Crystal record: Sr2Mg2ZnIn3Si4 (Cm)

This crystal was modelled from SrMgZn2Si2 (P-3m1) by replacing 75% of the Zn by Cu in an ordered pattern, then replacing Cu by In.

How was it computed?
We optimised the atoms and lattice with plane-wave r2SCAN, keeping the symmetry. For comparison we relaxed it with PBEsol and the machine-learned potential PET-OMat-S.

Computing times, on virtual CPUs of a shared AMD EPYC server
Method | k-points | One run
r2SCAN | 7×5×7 | 3.1 min on 1 CPU
PBEsol | 7×5×7 | 2.1 min on 1 CPU
r2SCAN (second run) | 7×5×7 | 3.2 min on 1 CPU
HSE06 | 7×5×7 | 82 s on 12 CPUs
PET-OMat-S | n/a | under 1 s on 1 CPU
One run is the wall time to compute the 12-atom cell from scratch, at fixed geometry with those k-points, plus any analysis of its bands, orbitals and charges, which differs between methods.

r2SCAN: This metal's shear constants change too much with the k-mesh or smearing to give. The density of states is a broadened average over interpolated bands, and can be 20% or more from the value at the Fermi level itself.

Where are the atoms?
{"space_group": "Cm (No. 8)", "abc_angstrom": [16.402, 4.775, 7.945], "angles": [90, 118.44, 90], "sites": [["Mg", "2a", 0.2557, 0, 0.2432], ["Mg", "2a", 0.755, 0, 0.7779], ["Si", "2a", 0.3565, 0, 0.0358], ["Si", "2a", 0.8632, 0, 0.5163], ["Si", "2a", 0.6386, 0, 0.9686], ["Si", "2a", 0.1396, 0, 0.4654], ["In", "2a", 0.1563, 0, 0.8209], ["In", "2a", 0.6688, 0, 0.3353], ["Zn", "2a", 0.831, 0, 0.1697], ["In", "2a", 0.3371, 0, 0.6707], ["Sr", "2a", 0.9987, 0, 0.0038], ["Sr", "2a", 0.4994, 0, 0.4923]]}

What is known of its stability?
At 0 K, PET-OMat-S finds no imaginary vibration in a supercell of 24 atoms.

What does the calculation predict?
Method | Formation energy (eV/atom) | Volume per atom (Å³) | Bulk modulus (GPa) | Density of states within 0.4 eV of E_F (states/eV per atom)
r2SCAN | −0.161 | 22.80 | 47 | 0.23
PBEsol | −0.171 | 21.84 | 48 | 0.30
PET-OMat-S | −0.137 | 22.90 | 46 | n/a

It has no band gap in r2SCAN. It has none in HSE06 either.